Zr2TiS6 (P-31c)

Zr2TiS6 was derived from Hf2TiS6 (P-31m; itself made from HfS2 by substitution) by replacing Hf by Zr, then rearranging the Ti and Zr atoms into a pattern of space group P-31c.

r2SCAN+rVV10: meta-GGA DFT (VASP), gave the structure
HSE06: hybrid DFT (Quantum ESPRESSO), at the r2SCAN+rVV10 geometry
rev-vdW-DF2: plane-wave DFT (VASP), relaxed for itself

Computing times, on virtual CPUs of a shared Intel Xeon server
Method | k-points | One run
r2SCAN+rVV10 (VASP) | 4×4×2 | not given
rev-vdW-DF2 (VASP) | 4×4×2 | not given
GLLB-SC (GPAW) | 4×4×2 | 6.6 min on 2 CPUs
PBE0-1/3 (VASP) | 2×2×1 | not given
HSE06 (Quantum ESPRESSO) | 2×2×1 | not given
One run is the wall time to compute the 18-atom cell from scratch, at fixed geometry with those k-points, plus any analysis of its bands, orbitals and charges, which differs between methods.

The formation energy's elemental references include the S8 molecule.

data_Zr2TiS6
_symmetry_space_group_name_H-M 'P-31c'
_symmetry_Int_Tables_number 163
_cell_length_a 6.223
_cell_length_b 6.223
_cell_length_c 11.611
_cell_angle_alpha 90
_cell_angle_beta 90
_cell_angle_gamma 120
loop_
_atom_site_label
_atom_site_fract_x
_atom_site_fract_y
_atom_site_fract_z
S1 0.0135 0.3468 0.3731
Ti1 0.3333 0.6667 0.25
Zr1 0.6667 0.3333 0.25
Zr2 0 0 0.25

Property | Method and value
Band gap (eV) | r2SCAN+rVV10 gives 0.78, HSE06 gives 1.29, rev-vdW-DF2 gives 0.39
Formation energy (eV/atom) | r2SCAN+rVV10 gives −1.754, rev-vdW-DF2 gives −1.614
Volume per atom (Å³) | r2SCAN+rVV10 gives 21.63, rev-vdW-DF2 gives 21.19
Harmonic-mean electron mass (m_e) | r2SCAN+rVV10 gives 0.693, rev-vdW-DF2 gives 0.596

In r2SCAN+rVV10 the gap is indirect; the valence edge is mainly S p; the conduction edge is mainly Ti d and Zr d. PBE0-1/3 typically makes a semiconductor's gap 1.1 eV too wide. The hybrid PBE0-1/3 in the program VASP disagrees on the band gap, giving 2.54 eV. The tight-binding model GFN1-xTB has no result, as it failed a test of convergence.